Relaxed structures: PdIn

In PdIn, one In atom in 16 was replaced by Cd or Sn. All runs used one cell of 32 atoms, in which the atoms and the lattice relaxed.

Cd substituting for In in PdIn (R-3m), 1 in 16, relaxed in PBEsol (VASP):
{"group": "R-3m", "cell": {"a": 12.413, "c": 12.736}, "sites": [["Cd", "3a", 0, 0, 0], ["In", "9e", 0, 0.5, 0], ["In", "18f", 0, 0.2476, 0], ["In", "18h", 0.0836, 0.1671, 0.6663], ["Pd", "3b", 0, 0, 0.5], ["Pd", "9d", 0, 0.5, 0.5], ["Pd", "18g", 0, 0.2505, 0.5], ["Pd", "18h", 0.0839, 0.1678, 0.1685]]}

Sn substituting for In in PdIn (R-3m), 1 in 16, relaxed in PBEsol (VASP):
{"group": "R-3m", "cell": {"a": 12.444, "c": 12.731}, "sites": [["In", "9e", 0, 0.5, 0], ["In", "18f", 0, 0.251, 0], ["In", "18h", 0.0834, 0.1667, 0.6667], ["Pd", "3b", 0, 0, 0.5], ["Pd", "9d", 0, 0.5, 0.5], ["Pd", "18g", 0, 0.2497, 0.5], ["Pd", "18h", 0.0829, 0.1658, 0.1659], ["Sn", "3a", 0, 0, 0]]}
